Relaxed structures: RuFeP4

In RuFeP4, a fraction x of the Ru atoms was replaced by Os. Every composition used one cell of 12 atoms with 2 of these sites, and the atoms and the lattice relaxed.

RuFeP4 (P2/m), relaxed in PBEsol+U (VASP):
{"group": "P2/m", "cell": {"a": 4.992, "b": 2.782, "c": 5.741, "beta": 90.22}, "sites": [["Fe", "1a", 0, 0, 0], ["P", "2m", 0.1574, 0, 0.6368], ["P", "2n", 0.3237, 0.5, 0.1225], ["Ru", "1h", 0.5, 0.5, 0.5]]}

OsRuFe2P8 (C2/m), relaxed in PBEsol (our DFT code):
{"group": "C2/m", "cell": {"a": 10.017, "b": 5.606, "c": 7.611, "beta": 131.13}, "sites": [["Fe", "4g", 0, 0.2501, 0], ["Os", "2c", 0, 0, 0.5], ["P", "4i", 0.0996, 0.5, 0.876], ["P", "4i", 0.1007, 0, 0.8771], ["P", "8j", 0.2403, 0.2508, 0.6379], ["Ru", "2d", 0, 0.5, 0.5]]}

OsRuFe2P8 (C2/m), relaxed in r2SCAN (our DFT code):
{"group": "C2/m", "cell": {"a": 10.036, "b": 5.675, "c": 7.646, "beta": 130.95}, "sites": [["Fe", "4g", 0, 0.2501, 0], ["Os", "2c", 0, 0, 0.5], ["P", "4i", 0.101, 0.5, 0.8779], ["P", "4i", 0.1015, 0, 0.8779], ["P", "8j", 0.2385, 0.2506, 0.6352], ["Ru", "2d", 0, 0.5, 0.5]]}

OsRuFe2P8 (C2/m), relaxed in PBEsol+U (VASP):
{"group": "C2/m", "cell": {"a": 9.978, "b": 5.602, "c": 7.596, "beta": 130.81}, "sites": [["Fe", "4g", 0, 0.25, 0], ["Os", "2c", 0, 0, 0.5], ["P", "4i", 0.1001, 0.5, 0.8773], ["P", "4i", 0.1012, 0, 0.8784], ["P", "8j", 0.2402, 0.251, 0.6372], ["Ru", "2d", 0, 0.5, 0.5]]}

OsFeP4 (P2/m), relaxed in HSE06 (our DFT code):
{"group": "P2/m", "cell": {"a": 4.986, "b": 2.822, "c": 5.765, "beta": 90.28}, "sites": [["Fe", "1a", 0, 0, 0], ["Os", "1h", 0.5, 0.5, 0.5], ["P", "2m", 0.1575, 0, 0.6351], ["P", "2n", 0.3248, 0.5, 0.1214]]}

OsFeP4 (P2/m), relaxed in PBEsol (our DFT code):
{"group": "P2/m", "cell": {"a": 5.004, "b": 2.821, "c": 5.739, "beta": 90.03}, "sites": [["Fe", "1a", 0, 0, 0], ["Os", "1h", 0.5, 0.5, 0.5], ["P", "2m", 0.1568, 0, 0.6383], ["P", "2n", 0.3235, 0.5, 0.1231]]}

OsFeP4 (P2/m), relaxed in r2SCAN (our DFT code):
{"group": "P2/m", "cell": {"a": 5.012, "b": 2.855, "c": 5.777, "beta": 90.1}, "sites": [["Fe", "1a", 0, 0, 0], ["Os", "1h", 0.5, 0.5, 0.5], ["P", "2m", 0.1581, 0, 0.6356], ["P", "2n", 0.3244, 0.5, 0.122]]}

OsFeP4 (P2/m), relaxed in PBEsol+U (VASP):
{"group": "P2/m", "cell": {"a": 4.984, "b": 2.821, "c": 5.756, "beta": 90.28}, "sites": [["Fe", "1a", 0, 0, 0], ["Os", "1h", 0.5, 0.5, 0.5], ["P", "2m", 0.1563, 0, 0.6377], ["P", "2n", 0.3232, 0.5, 0.1218]]}
